YPd5Se (P4/mmm)

This crystal was modelled from YPd5Te (P4/mmm) by replacing Te by Se.

Method
VASP relaxed the cell in r2SCAN, with PBE PAW potentials (Se, Y_sv, Pd), a 450 eV cutoff, Gaussian smearing of 0.1 eV. That geometry also served for the hybrid HSE06 (VASP). A copy was also relaxed with PBEsol (VASP) and the machine-learned potential MACE-MPA-0.

Computing times, on virtual CPUs of a shared Intel Xeon server
Method | k-points | One run
r2SCAN (VASP) | 9×9×5 | 3.2 min on 1 CPU
PBEsol (VASP) | 9×9×5 | 1.8 min on 1 CPU
revTPSS (VASP) | 9×9×5 | 2.6 min on 2 CPUs
HSE06 (VASP) | 8×8×4 | 11 min on 16 CPUs
HSEsol (VASP) | 8×8×4 | 11 min on 16 CPUs
MACE-MPA-0 | n/a | under 1 s on 1 CPU
One run is the wall time to compute the 7-atom cell from scratch, at fixed geometry with those k-points, plus any analysis of its bands, orbitals and charges, which differs between methods. HSE06 (VASP) takes its exact exchange from every second k-point along each axis. HSEsol (VASP) takes its exact exchange from every second k-point along each axis.

Optical values are for the mean permittivity over polarisations, from direct transitions, broadened by 0.1 eV or more, and lack excitons, local fields and phonons. They have a k-mesh of their own (16×16×8), which can leave them a few per cent off. Free electrons have Gaussian fillings of 0.2 eV here, and an assumed damping of 0.1 eV. In tests on known metals, the reflectance of orange or red light was typically 5 points off, but up to 30 in coloured ones such as copper and gold. In tests on known crystals, the index and extinction at 193 nm were typically 0.1 off, and at times 0.6. HSE06 tends to make a metal's bands too wide and its moments too large, so a GGA is often nearer to measurement. The density of states is a broadened average over interpolated bands, and can be 20% or more from the value at the Fermi level itself.

Properties
Formation energy (eV/atom): r2SCAN gives −0.626, PBEsol gives −0.600, MACE-MPA-0 gives −0.602
Volume per atom (Å³): r2SCAN gives 17.34, PBEsol gives 16.79, MACE-MPA-0 gives 17.83
Reflectance at 589 nm (%): r2SCAN gives 51.9, PBEsol gives 54.8
Refractive index at 589 nm: r2SCAN gives 2.86, PBEsol gives 3.05
Extinction coefficient at 193 nm: r2SCAN gives 1.74, PBEsol gives 1.67
Bulk modulus (GPa): MACE-MPA-0 gives 114
Density of states at E_F (states/eV per atom): r2SCAN gives 0.47, HSE06 gives 0.35, PBEsol gives 0.45
Highest phonon at Γ (cm⁻¹): PBEsol gives 206, MACE-MPA-0 gives 166

It has no band gap in r2SCAN, and the states at the Fermi level are mainly Pd d. It has none in HSE06 or HSEsol either.

Stability
At 0 K, PBEsol finds no imaginary vibration at the zone centre.

Structure
The crystal is tetragonal (P4/mmm). Its primitive cell in extended XYZ format, in Å:
7
Lattice="4.1232 0 0 0 4.1232 0 0 0 7.1406" pbc="T T T"
Y 0 0 0
Pd 2.062 2.062 0
Pd 0 2.062 2.04
Pd 0 2.062 5.101
Pd 2.062 0 2.04
Pd 2.062 0 5.101
Se 2.062 2.062 3.57